Relaxed structures: Si6C5Ge

One point defect at a time was put into Si6C5Ge: C vacancy (site 2 of 3); Ge-on-Si antisite (3-fold site); C interstitial. The perfect cell has 72 atoms. Its lattice was held, and the atoms relaxed.

A neutral C vacancy (site 2 of 3) in Si6C5Ge (C222), 72-atom cell, relaxed in r2SCAN:
{"group": "C2", "cell": {"a": 13.689, "b": 13.599, "c": 9.123, "beta": 90.0}, "sites": [["C", "2a", 0, 0.9956, 0], ["C", "2b", 0, 0.3383, 0.5], ["C", "2b", 0, 0.993, 0.5], ["C", "4c", 0, 0.841, 0.7525], ["C", "4c", 0.001, 0.495, 0.7429], ["C", "4c", 0.0014, 0.163, 0.2579], ["C", "4c", 0.1625, 0.4911, 0.0024], ["C", "4c", 0.1652, 0.8379, 0.4993], ["C", "4c", 0.1661, 0.992, 0.751], ["C", "4c", 0.1671, 0.6674, 0.2481], ["C", "4c", 0.1672, 0.3422, 0.7443], ["C", "4c", 0.1674, 0.6655, 0.753], ["C", "4c", 0.1675, 0.9923, 0.2472], ["C", "4c", 0.1676, 0.8376, 0.9996], ["C", "4c", 0.1681, 0.4969, 0.4982], ["C", "4c", 0.1701, 0.339, 0.2591], ["Ge", "2a", 0, 0.6662, 0], ["Ge", "2b", 0, 0.6682, 0.5], ["Ge", "4c", 0.157, 0.1755, 0.9952], ["Ge", "4c", 0.168, 0.165, 0.5025], ["Si", "4c", 0.064, 0.2687, 0.8423], ["Si", "4c", 0.0744, 0.0702, 0.6369], ["Si", "4c", 0.0746, 0.0734, 0.1389], ["Si", "4c", 0.0757, 0.2591, 0.3654], ["Si", "4c", 0.078, 0.4088, 0.1417], ["Si", "4c", 0.0829, 0.916, 0.3785], ["Si", "4c", 0.0835, 0.9166, 0.8819], ["Si", "4c", 0.0847, 0.4185, 0.6148], ["Si", "4c", 0.091, 0.5712, 0.8618], ["Si", "4c", 0.092, 0.7608, 0.6413], ["Si", "4c", 0.0925, 0.7607, 0.1371], ["Si", "4c", 0.0933, 0.5749, 0.3619], ["Si", "4c", 0.2405, 0.761, 0.3619], ["Si", "4c", 0.2417, 0.5727, 0.6407], ["Si", "4c", 0.2427, 0.7601, 0.8614], ["Si", "4c", 0.2431, 0.5742, 0.1375], ["Si", "4c", 0.2477, 0.9171, 0.6176], ["Si", "4c", 0.2481, 0.4152, 0.8811]]}

A neutral C vacancy (site 2 of 3) in Si6C5Ge (C222), 72-atom cell, relaxed in PBEsol:
{"group": "C2", "cell": {"a": 13.68, "b": 13.569, "c": 9.117, "beta": 90.0}, "sites": [["C", "2a", 0, 0.9956, 0], ["C", "2b", 0, 0.3382, 0.5], ["C", "2b", 0, 0.9931, 0.5], ["C", "4c", 0.0001, 0.8413, 0.7523], ["C", "4c", 0.0008, 0.4947, 0.7433], ["C", "4c", 0.0014, 0.1633, 0.2572], ["C", "4c", 0.1625, 0.4912, 0.0028], ["C", "4c", 0.1654, 0.8378, 0.4992], ["C", "4c", 0.1662, 0.9918, 0.7512], ["C", "4c", 0.1669, 0.3425, 0.7451], ["C", "4c", 0.1672, 0.6673, 0.248], ["C", "4c", 0.1674, 0.6654, 0.753], ["C", "4c", 0.1676, 0.9919, 0.2471], ["C", "4c", 0.1676, 0.8375, 0.9995], ["C", "4c", 0.1681, 0.4969, 0.4983], ["C", "4c", 0.17, 0.3391, 0.2588], ["Ge", "2a", 0, 0.6664, 0], ["Ge", "2b", 0, 0.6682, 0.5], ["Ge", "4c", 0.1567, 0.1758, 0.9951], ["Ge", "4c", 0.1679, 0.1649, 0.5027], ["Si", "4c", 0.0627, 0.27, 0.8435], ["Si", "4c", 0.074, 0.0696, 0.638], ["Si", "4c", 0.0743, 0.0728, 0.1395], ["Si", "4c", 0.0754, 0.2596, 0.3648], ["Si", "4c", 0.0783, 0.4089, 0.1399], ["Si", "4c", 0.0829, 0.916, 0.3786], ["Si", "4c", 0.0835, 0.9166, 0.882], ["Si", "4c", 0.0845, 0.4184, 0.615], ["Si", "4c", 0.0914, 0.5707, 0.8612], ["Si", "4c", 0.0927, 0.7612, 0.642], ["Si", "4c", 0.0929, 0.7612, 0.1379], ["Si", "4c", 0.0937, 0.5743, 0.3611], ["Si", "4c", 0.2403, 0.7614, 0.3608], ["Si", "4c", 0.2413, 0.5721, 0.6413], ["Si", "4c", 0.2423, 0.7603, 0.8608], ["Si", "4c", 0.2426, 0.5736, 0.1377], ["Si", "4c", 0.2478, 0.9172, 0.6175], ["Si", "4c", 0.248, 0.4152, 0.8813]]}

A neutral Ge-on-Si antisite (3-fold site) in Si6C5Ge (C222), 72-atom cell, relaxed in r2SCAN:
72
Lattice="0 0 9.1226 6.8443 6.7995 0 -6.8443 6.7995 0" pbc="T T T"
C 0.003 2.375 0.004
C 2.282 4.429 0.003
C 4.558 6.796 0.009
Si -1.257 1.277 1.016
Si -1.018 5.511 1.006
Si 3.539 5.519 1.019
Si -3.551 8.084 1.006
Si 1.02 8.077 1.01
Si 1.247 12.314 0.998
Si 1.143 3.402 1.194
Si -1.143 10.198 1.189
Si 3.42 10.186 1.178
Ge -2.253 6.829 2.248
C 2.246 11.229 2.231
C -2.28 2.331 2.281
C 2.28 2.331 2.282
C -0.001 4.468 2.282
Ge -6.836 6.798 2.28
Ge 2.28 6.802 2.284
C -0.006 9.124 2.279
C -2.281 11.268 2.281
Si -1.131 3.391 3.375
Si 3.421 3.402 3.37
Si 1.134 10.194 3.361
Ge -3.534 5.528 3.541
Si 1.021 5.518 3.548
Si 3.542 8.082 3.548
Si -1.257 12.32 3.546
Si 1.25 1.29 3.553
Si -1.021 8.083 3.557
C 0 2.371 4.565
C -2.234 4.389 4.597
C 2.283 4.427 4.562
C 0.001 6.797 4.562
C 4.564 6.8 4.557
C -4.605 6.851 4.607
C -2.284 9.178 4.565
C 2.284 9.179 4.558
C 0.006 11.23 4.559
Si -1.262 1.277 5.577
Si -1.006 5.516 5.588
Si 3.544 5.521 5.572
Si -3.545 8.094 5.59
Si 1.024 8.081 5.572
Si 1.254 12.331 5.584
Si -3.414 3.394 5.757
Si 1.143 3.401 5.753
Si -1.139 10.205 5.751
C -2.28 2.326 6.85
Ge -2.281 6.797 6.836
Ge 2.283 6.797 6.837
C 0.001 9.132 6.837
C -2.284 11.269 6.84
C 2.285 11.269 6.837
C 2.281 2.34 6.851
C 0.008 4.466 6.851
Ge 6.836 6.8 6.852
Si -1.139 3.397 7.935
Si 3.422 3.404 7.935
Si 1.141 10.199 7.926
Si 1.259 1.281 8.109
Si -3.541 5.521 8.106
Si 1.027 5.521 8.111
Si -1.021 8.079 8.103
Si 3.543 8.07 8.109
Si -1.269 12.319 8.111
C -2.284 4.423 9.119
C -4.566 6.796 9.12
C 0.001 6.798 9.119
C -2.283 9.173 9.119
C 2.281 9.165 9.112
C -0.008 11.223 9.114
